Computed properties of YRu4As10P2 (P1)

YRu4As10P2 was built from YRu4P12 (Im-3) by replacing 83.3% of the P by As in an ordered pattern.

How was it computed?
Structure relaxed by r2SCAN in the program VASP. Relaxed separately: the machine-learned potential SevenNet-l3i5.

Computing times, on virtual CPUs of a shared Intel Xeon server
Method | k-points | One run
r2SCAN (VASP) | 5×5×5 | 3.4 min on 16 CPUs
SevenNet-l3i5 | n/a | under 1 s on 1 CPU
One run is the wall time to compute the 17-atom cell from scratch, at fixed geometry with those k-points, plus any analysis of its bands, orbitals and charges, which differs between methods.

The formation energy's elemental references include orthorhombic P. The density of states is a broadened average over interpolated bands, and can be 20% or more from the value at the Fermi level itself.

Where are the atoms?
The crystal is triclinic, P1 (No. 1), with a = 7.300 Å, b = 7.315 Å, c = 7.316 Å, α = 108.9°, β = 109.6°, γ = 109.6°. Its sites are As (0.853, 0.351, 0.206), (0.147, 0.642, 0.790), (0.849, 0.652, 0.502), (0.652, 0.502, 0.848), (0.349, 0.206, 0.854), (0.643, 0.789, 0.144), (0.801, 0.146, 0.650), (0.199, 0.847, 0.346), (0.500, 0.848, 0.648), (0.498, 0.146, 0.346); P (0.148, 0.348, 0.498), (0.346, 0.494, 0.146); Y (0.027, 0.046, 0.050); Ru (0.007, 0.494, 0.000), (0.001, 0.006, 0.493), (0.498, 0.996, 0.996), (0.482, 0.489, 0.483).

What does the calculation predict?
Property | Method and value
Formation energy (eV/atom) | r2SCAN gives −0.526, SevenNet-l3i5 gives −0.485
Volume per atom (Å³) | r2SCAN gives 17.76, SevenNet-l3i5 gives 18.05
Bulk modulus (GPa) | SevenNet-l3i5 gives 125
Density of states within 0.4 eV of E_F (states/eV per atom) | r2SCAN gives 0.36

It has no band gap in r2SCAN, and the states at the Fermi level are mainly Ru d and As p.

What is known of its stability?
At 0 K, SevenNet-l3i5 finds no imaginary vibration at the zone centre. Its r2SCAN energy of mixing from YRu4P12 and YRu4As12 in the Im-3 structure is +10 meV/atom.